Relaxed structures: LaCuO2

Films of LaCuO2 with (11-20) faces were cut to different thicknesses. Each has the bulk's composition, and bare surfaces. The in-plane lattice was held at the bulk's, and all atoms relaxed.

LaCuO2 (R-3m), relaxed in PBEsol (GPAW):
{"group": "R-3m", "cell": {"a": 3.823, "c": 16.871}, "sites": [["Cu", "3a", 0, 0, 0], ["La", "3b", 0, 0, 0.5], ["O", "6c", 0, 0, 0.107]]}

The (11-20) surface of LaCuO2 (R-3m), 5.7 Å film, relaxed in PBEsol (GPAW):
12
Lattice="6.0414 0.0061 0 -2.4251 6.1611 0 0 0 16.8193" pbc="T T F"
La 3.021 0.003 6.598
O 3.254 2.224 6.682
O 0.362 3.943 6.682
Cu -1.213 3.081 6.768
Cu 0 0 8.41
O 1.692 0.584 8.41
La 1.808 3.084 8.41
O 1.924 5.583 8.41
O 3.254 2.224 10.137
Cu -1.213 3.081 10.052
O 0.362 3.943 10.137
La 3.021 0.003 10.221

The (11-20) surface of LaCuO2 (R-3m), 9.5 Å film, relaxed in PBEsol (GPAW):
20
Lattice="6.0414 0.0061 0 -2.4251 6.1611 0 0 0 20.6386" pbc="T T F"
La 3.021 0.003 6.624
O 3.253 2.24 6.675
Cu -1.213 3.081 6.732
O 0.364 3.927 6.675
La 1.808 3.084 8.347
Cu 0 0 8.409
O 1.686 0.618 8.385
O 1.931 5.549 8.385
La 3.021 0.003 10.319
O 3.143 2.407 10.319
Cu -1.213 3.081 10.319
O 0.473 3.76 10.319
Cu 0 0 12.23
O 1.686 0.618 12.253
La 1.808 3.084 12.292
O 1.931 5.549 12.253
Cu -1.213 3.081 13.907
La 3.021 0.003 14.014
O 3.253 2.24 13.964
O 0.364 3.927 13.964
